Relaxed structures: Nb3Al2C

In Nb3Al2C, one Nb atom in 12 was replaced by Sc, Mn or W. All runs used one cell of 24 atoms, in which the atoms and the lattice relaxed.

Nb3Al2C (P4132), relaxed in OFR2 (VASP):
{"group": "P4_132", "cell": {"a": 7.064}, "sites": [["Al", "8c", 0.0698, 0.0698, 0.0698], ["C", "4a", 0.125, 0.625, 0.875], ["Nb", "12d", 0.0453, 0.875, 0.7047]]}

Sc substituting for Nb in Nb3Al2C (P4132), 1 in 12, relaxed in r2SCAN (VASP):
24
Lattice="7.124 0.0147 -0.0147 0.0147 7.1102 -0.012 -0.0147 -0.012 7.1102" pbc="T T T"
Nb 6.236 5.029 0.278
Al 0.506 0.497 0.472
Nb 1.486 3.255 0.881
C 4.463 6.229 0.869
Al 5.837 2.293 1.248
Nb 3.269 0.907 1.443
Nb 3.891 4.461 2.074
Al 1.282 5.805 2.262
C 2.704 2.673 2.651
Nb 5.644 6.791 2.657
Al 6.625 4.075 3.037
Sc 0.887 1.465 3.241
Nb 4.449 2.094 3.856
Al 3.075 6.596 4.043
C 6.193 0.889 4.435
Nb 2.1 3.886 4.427
Al 4.846 4.828 4.818
Nb 0.302 6.214 5.02
Nb 6.798 2.665 5.648
Al 2.273 1.275 5.837
Nb 5.007 0.312 6.223
C 0.887 4.434 6.211
Al 4.052 3.056 6.59
Nb 2.676 5.626 6.779

Sc substituting for Nb in Nb3Al2C (P4132), 1 in 12, relaxed in PBEsol (VASP):
24
Lattice="7.0808 0.0156 -0.0156 0.0155 7.0679 -0.0104 -0.0155 -0.0104 7.0679" pbc="T T T"
Nb 6.204 5.001 0.279
Al 0.494 0.487 0.465
Nb 1.476 3.235 0.879
C 4.437 6.189 0.861
Al 5.794 2.273 1.249
Nb 3.248 0.901 1.437
Nb 3.868 4.434 2.06
Al 1.284 5.767 2.243
C 2.685 2.659 2.638
Nb 5.61 6.754 2.641
Al 6.593 4.045 3.027
Sc 0.881 1.455 3.22
Nb 4.422 2.084 3.834
Al 3.065 6.567 4.013
C 6.158 0.888 4.409
Nb 2.087 3.861 4.402
Al 4.824 4.809 4.797
Nb 0.302 6.181 4.99
Nb 6.756 2.652 5.611
Al 2.25 1.277 5.795
Nb 4.975 0.31 6.184
C 0.881 4.406 6.172
Al 4.02 3.047 6.559
Nb 2.654 5.597 6.741

Sc substituting for Nb in Nb3Al2C (P4132), 1 in 12, relaxed in OFR2 (VASP):
24
Lattice="7.0961 0.0138 -0.0138 0.0138 7.083 -0.0113 -0.0138 -0.0113 7.083" pbc="T T T"
Nb 6.212 5.008 0.28
Al 0.501 0.492 0.467
Nb 1.478 3.24 0.878
C 4.445 6.204 0.866
Al 5.811 2.281 1.247
Nb 3.254 0.903 1.436
Nb 3.876 4.442 2.069
Al 1.28 5.78 2.251
C 2.69 2.661 2.643
Nb 5.622 6.763 2.648
Al 6.601 4.056 3.03
Sc 0.884 1.457 3.228
Nb 4.432 2.087 3.844
Al 3.066 6.574 4.026
C 6.173 0.887 4.418
Nb 2.093 3.873 4.411
Al 4.83 4.813 4.804
Nb 0.303 6.191 4.999
Nb 6.77 2.655 5.629
Al 2.262 1.274 5.813
Nb 4.987 0.313 6.198
C 0.884 4.417 6.187
Al 4.033 3.048 6.569
Nb 2.665 5.607 6.753

Mn substituting for Nb in Nb3Al2C (P4132), 1 in 12, spin-polarized, relaxed in r2SCAN (VASP):
24
Lattice="7.0912 -0.0223 0.0223 -0.0222 7.0469 0.0332 0.0222 0.0332 7.0469" pbc="T T T"
Nb 6.189 4.951 0.361
Al 0.499 0.507 0.504
Nb 1.451 3.197 0.923
C 4.415 6.155 0.923
Al 5.795 2.248 1.288
Nb 3.224 0.87 1.488
Nb 3.846 4.389 2.113
Al 1.263 5.792 2.3
C 2.605 2.561 2.719
Nb 5.629 6.754 2.685
Al 6.601 4.006 3.064
Mn 0.892 1.471 3.23
Nb 4.438 2.093 3.875
Al 3.058 6.553 4.062
C 6.27 0.938 4.343
Nb 2.081 3.835 4.421
Al 4.829 4.798 4.818
Nb 0.311 6.21 4.989
Nb 6.794 2.64 5.616
Al 2.274 1.283 5.788
Nb 5.029 0.332 6.17
C 0.892 4.446 6.205
Al 4.046 3.037 6.579
Nb 2.664 5.627 6.765

Mn substituting for Nb in Nb3Al2C (P4132), 1 in 12, spin-polarized, relaxed in PBEsol (VASP):
24
Lattice="7.0388 -0.0303 0.0303 -0.0301 6.9953 0.0408 0.0301 0.0408 6.9953" pbc="T T T"
Nb 6.137 4.91 0.377
Al 0.491 0.5 0.505
Nb 1.429 3.167 0.924
C 4.377 6.111 0.933
Al 5.747 2.221 1.295
Nb 3.193 0.859 1.488
Nb 3.808 4.34 2.11
Al 1.254 5.754 2.287
C 2.563 2.529 2.717
Nb 5.59 6.707 2.676
Al 6.562 3.955 3.057
Mn 0.887 1.456 3.203
Nb 4.407 2.079 3.856
Al 3.037 6.514 4.038
C 6.25 0.941 4.306
Nb 2.063 3.805 4.397
Al 4.804 4.772 4.799
Nb 0.316 6.173 4.954
Nb 6.751 2.62 5.581
Al 2.252 1.281 5.732
Nb 5.005 0.334 6.117
C 0.887 4.423 6.169
Al 4.01 3.022 6.549
Nb 2.647 5.596 6.727

W substituting for Nb in Nb3Al2C (P4132), 1 in 12, relaxed in r2SCAN (VASP):
24
Lattice="7.078 -0.0098 0.0098 -0.0098 7.0662 0.0157 0.0098 0.0157 7.0662" pbc="T T T"
Nb 6.186 4.973 0.347
Al 0.499 0.505 0.515
Nb 1.438 3.204 0.898
C 4.416 6.183 0.908
Al 5.806 2.261 1.284
Nb 3.215 0.878 1.471
Nb 3.846 4.399 2.099
Al 1.266 5.816 2.286
C 2.622 2.624 2.68
Nb 5.627 6.762 2.669
Al 6.581 4.022 3.048
W 0.887 1.447 3.212
Nb 4.426 2.095 3.87
Al 3.037 6.575 4.052
C 6.231 0.905 4.399
Nb 2.084 3.847 4.428
Al 4.814 4.807 4.813
Nb 0.326 6.199 4.984
Nb 6.769 2.653 5.622
Al 2.271 1.273 5.797
Nb 5.006 0.324 6.174
C 0.887 4.437 6.202
Al 4.039 3.038 6.582
Nb 2.657 5.639 6.764

W substituting for Nb in Nb3Al2C (P4132), 1 in 12, relaxed in PBEsol (VASP):
24
Lattice="7.0387 -0.0095 0.0095 -0.0095 7.026 0.016 0.0095 0.016 7.026" pbc="T T T"
Nb 6.153 4.946 0.344
Al 0.49 0.494 0.504
Nb 1.431 3.186 0.891
C 4.392 6.147 0.902
Al 5.767 2.241 1.283
Nb 3.198 0.872 1.463
Nb 3.824 4.375 2.088
Al 1.265 5.775 2.265
C 2.61 2.612 2.663
Nb 5.596 6.724 2.652
Al 6.551 3.992 3.037
W 0.882 1.44 3.195
Nb 4.402 2.084 3.849
Al 3.027 6.544 4.022
C 6.193 0.899 4.376
Nb 2.072 3.826 4.405
Al 4.794 4.788 4.793
Nb 0.324 6.162 4.957
Nb 6.731 2.64 5.59
Al 2.252 1.273 5.756
Nb 4.979 0.323 6.139
C 0.882 4.412 6.167
Al 4.009 3.029 6.552
Nb 2.64 5.606 6.726

W substituting for Nb in Nb3Al2C (P4132), 1 in 12, relaxed in OFR2 (VASP):
24
Lattice="7.0509 -0.0092 0.0092 -0.0091 7.0389 0.0157 0.0091 0.0157 7.0389" pbc="T T T"
Nb 6.163 4.953 0.346
Al 0.493 0.498 0.508
Nb 1.432 3.189 0.893
C 4.4 6.159 0.903
Al 5.78 2.248 1.282
Nb 3.201 0.874 1.463
Nb 3.833 4.384 2.093
Al 1.265 5.789 2.272
C 2.614 2.617 2.668
Nb 5.608 6.735 2.657
Al 6.56 4.002 3.04
W 0.884 1.439 3.197
Nb 4.409 2.091 3.858
Al 3.029 6.554 4.031
C 6.204 0.9 4.384
Nb 2.078 3.834 4.412
Al 4.799 4.794 4.799
Nb 0.326 6.174 4.963
Nb 6.74 2.644 5.601
Al 2.259 1.273 5.769
Nb 4.985 0.326 6.151
C 0.884 4.42 6.178
Al 4.019 3.031 6.561
Nb 2.646 5.618 6.736
